Relaxed structures: Pd2Cu2Sn

Biaxial strain was applied to Pd2Cu2Sn in the (001) plane. Positive strain is tensile. Indices refer to the conventional cell of the ordered crystal (C2/m). The atoms and the rest of the lattice relaxed, so that the only stress is the imposed one.

Pd2Cu2Sn (C2/m), relaxed in PBEsol (VASP):
{"group": "C2/m", "cell": {"a": 8.152, "b": 3.985, "c": 5.817, "beta": 129.89}, "sites": [["Cu", "4i", 0.1865, 0, 0.5846], ["Pd", "4i", 0.0922, 0.5, 0.7976], ["Sn", "2a", 0, 0, 0]]}

Pd2Cu2Sn (C2/m), relaxed in MS-B86bl (VASP):
{"group": "C2/m", "cell": {"a": 8.16, "b": 4.008, "c": 5.819, "beta": 129.71}, "sites": [["Cu", "4i", 0.1851, 0, 0.5835], ["Pd", "4i", 0.0923, 0.5, 0.799], ["Sn", "2a", 0, 0, 0]]}

Pd2Cu2Sn (C2/m), +1% biaxial strain in the (001) plane, relaxed in r2SCAN (VASP):
{"group": "C2/m", "cell": {"a": 8.261, "b": 4.069, "c": 5.862, "beta": 131.16}, "sites": [["Cu", "4i", 0.1856, 0, 0.5865], ["Pd", "4i", 0.0905, 0.5, 0.8001], ["Sn", "2a", 0, 0, 0]]}

Pd2Cu2Sn (C2/m), +1% biaxial strain in the (001) plane, relaxed in PBEsol (VASP):
{"group": "C2/m", "cell": {"a": 8.234, "b": 4.025, "c": 5.844, "beta": 131.38}, "sites": [["Cu", "4i", 0.1859, 0, 0.587], ["Pd", "4i", 0.0909, 0.5, 0.7993], ["Sn", "2a", 0, 0, 0]]}

Pd2Cu2Sn (C2/m), +2% biaxial strain in the (001) plane, relaxed in r2SCAN (VASP):
{"group": "C2/m", "cell": {"a": 8.344, "b": 4.109, "c": 5.896, "beta": 132.54}, "sites": [["Cu", "4i", 0.185, 0, 0.5883], ["Pd", "4i", 0.0891, 0.5, 0.8009], ["Sn", "2a", 0, 0, 0]]}

Pd2Cu2Sn (C2/m), +2% biaxial strain in the (001) plane, relaxed in PBEsol (VASP):
{"group": "C2/m", "cell": {"a": 8.317, "b": 4.065, "c": 5.878, "beta": 132.74}, "sites": [["Cu", "4i", 0.1853, 0, 0.5885], ["Pd", "4i", 0.0897, 0.5, 0.8002], ["Sn", "2a", 0, 0, 0]]}

Pd2Cu2Sn (C2/m), +3% biaxial strain in the (001) plane, relaxed in r2SCAN (VASP) (doubtful: two programs disagree under PBEsol):
{"group": "C2/m", "cell": {"a": 8.428, "b": 4.149, "c": 5.943, "beta": 133.91}, "sites": [["Cu", "4i", 0.1846, 0, 0.5893], ["Pd", "4i", 0.0878, 0.5, 0.8012], ["Sn", "2a", 0, 0, 0]]}

Pd2Cu2Sn (C2/m), +3% biaxial strain in the (001) plane, relaxed in PBEsol (VASP) (doubtful: two programs disagree under PBEsol):
{"group": "C2/m", "cell": {"a": 8.401, "b": 4.105, "c": 5.929, "beta": 134.21}, "sites": [["Cu", "4i", 0.1849, 0, 0.59], ["Pd", "4i", 0.0881, 0.5, 0.8003], ["Sn", "2a", 0, 0, 0]]}

Pd2Cu2Sn (C2/m), +3% biaxial strain in the (001) plane, relaxed in MS-B86bl (VASP):
{"group": "C2/m", "cell": {"a": 8.406, "b": 4.128, "c": 5.929, "beta": 133.92}, "sites": [["Cu", "4i", 0.1847, 0, 0.5913], ["Pd", "4i", 0.0882, 0.5, 0.8011], ["Sn", "2a", 0, 0, 0]]}

Pd2Cu2Sn (C2/m), +3% biaxial strain in the (001) plane, other dimensions held, relaxed in r2SCAN (VASP):
{"group": "C2/m", "cell": {"a": 8.425, "b": 4.149, "c": 5.903, "beta": 130.44}, "sites": [["Cu", "4i", 0.1843, 0, 0.5859], ["Pd", "4i", 0.0906, 0.5, 0.8025], ["Sn", "2a", 0, 0, 0]]}

Pd2Cu2Sn (C2/m), +3% biaxial strain in the (001) plane, other dimensions held, relaxed in PBEsol (VASP):
{"group": "C2/m", "cell": {"a": 8.396, "b": 4.105, "c": 5.89, "beta": 130.73}, "sites": [["Cu", "4i", 0.1845, 0, 0.5865], ["Pd", "4i", 0.091, 0.5, 0.8014], ["Sn", "2a", 0, 0, 0]]}
